Relaxed structures: Ta3B4

In Ta3B4, every B atom was replaced by Al or P. Each began in the structure of Ta3B4, and the atoms and the lattice relaxed within its symmetry.

Ta3B4 (Immm), relaxed in MS-PBEl (VASP):
{"group": "Immm", "cell": {"a": 3.128, "b": 3.291, "c": 13.988}, "sites": [["B", "4i", 0, 0, 0.4358], ["B", "4j", 0, 0.5, 0.1334], ["Ta", "2a", 0, 0, 0], ["Ta", "4j", 0, 0.5, 0.3146]]}

Ta3Al4 (Immm), unstable to distortion according to a learned potential, relaxed in PBEsol (Quantum ESPRESSO):
{"group": "Immm", "cell": {"a": 2.833, "b": 4.418, "c": 18.043}, "sites": [["Al", "4i", 0, 0, 0.431], ["Al", "4j", 0, 0.5, 0.3568], ["Ta", "2a", 0, 0, 0], ["Ta", "4j", 0, 0.5, 0.2065]]}

Ta3Al4 (Immm), unstable to distortion according to a learned potential, relaxed in MS-PBEl (VASP):
{"group": "Immm", "cell": {"a": 2.835, "b": 4.448, "c": 18.163}, "sites": [["Al", "4i", 0, 0, 0.431], ["Al", "4j", 0, 0.5, 0.3566], ["Ta", "2a", 0, 0, 0], ["Ta", "4j", 0, 0.5, 0.2068]]}

Ta3P4 (Immm), relaxed in PBEsol (Quantum ESPRESSO):
{"group": "Immm", "cell": {"a": 3.239, "b": 3.305, "c": 19.738}, "sites": [["P", "4i", 0, 0, 0.4355], ["P", "4j", 0, 0.5, 0.2111], ["Ta", "2a", 0, 0, 0], ["Ta", "4j", 0, 0.5, 0.3419]]}

Ta3P4 (Immm), relaxed in MS-PBEl (VASP):
{"group": "Immm", "cell": {"a": 3.263, "b": 3.313, "c": 19.841}, "sites": [["P", "4i", 0, 0, 0.4353], ["P", "4j", 0, 0.5, 0.2111], ["Ta", "2a", 0, 0, 0], ["Ta", "4j", 0, 0.5, 0.3413]]}
